KMgCuSe2 (P2/c)

This crystal was derived from KMgCuS2 (P2/c) by replacing S by Se.

Method
We optimised the atoms and lattice with plane-wave PBEsol in VASP, keeping the symmetry. We then ran the hybrid HSE06 (VASP), r2SCAN (GPAW) and the hybrid DD-PBE0 (VASP) on the result.

Computing times, on virtual CPUs of a shared Intel Xeon server
Method | k-points | One run
PBEsol (VASP) | 4×5×4 | not given
r2SCAN (GPAW) | 4×5×4 | 12 min on 8 CPUs
HSE06 (VASP) | 2×3×3 | not given
DD-PBE0 (VASP) | 2×3×3 | not given
One run is the wall time to compute the 10-atom cell from scratch, at fixed geometry with those k-points, plus any analysis of its bands, orbitals and charges, which differs between methods. One run of DD-PBE0 (VASP) leaves out the run for its permittivity.

The DD-PBE0 k-mesh misses a band edge, which was reached by a step of 0.14 eV along the PBEsol bands. DD-PBE0 is a dielectric-dependent global hybrid on PBE, whose share of exact exchange is 1/ε∞. By the cell's electronic permittivity in PBEsol, 1/ε∞ is 19.9%.

Structure
data_KMgCuSe2
_symmetry_space_group_name_H-M 'P2/c'
_symmetry_Int_Tables_number 13
_cell_length_a 7.42
_cell_length_b 5.534
_cell_length_c 6.541
_cell_angle_alpha 90
_cell_angle_beta 108.23
_cell_angle_gamma 90
loop_
_atom_site_label
_atom_site_fract_x
_atom_site_fract_y
_atom_site_fract_z
Mg1 0.5 0.001 0.75
Se1 0.2688 0.2202 0.9179
K1 0 0.2745 0.25
Cu1 0.5 0.5 0

K has 6 Se at 3.36 to 3.41 Å; Mg has 4 Se at 2.61 Å.

Properties
Property | Method and value
Band gap (eV) | PBEsol gives 2.07, HSE06 gives 3.27, r2SCAN gives 2.53, DD-PBE0 gives 3.56
Formation energy (eV/atom) | PBEsol gives −0.880
Volume per atom (Å³) | PBEsol gives 25.51
Harmonic-mean electron mass (m_e) | PBEsol gives 0.339, r2SCAN gives 0.623
Harmonic-mean hole mass (m_e) | r2SCAN gives 1.18

In PBEsol the gap is indirect; the valence edge is mainly Cu d and Se p. HLE16 in the program VASP disagrees on the harmonic-mean hole mass, giving 1.55 m_e. The machine-learned potential SevenNet-0+D3(BJ) has no result, as it relaxes the parent to another structure.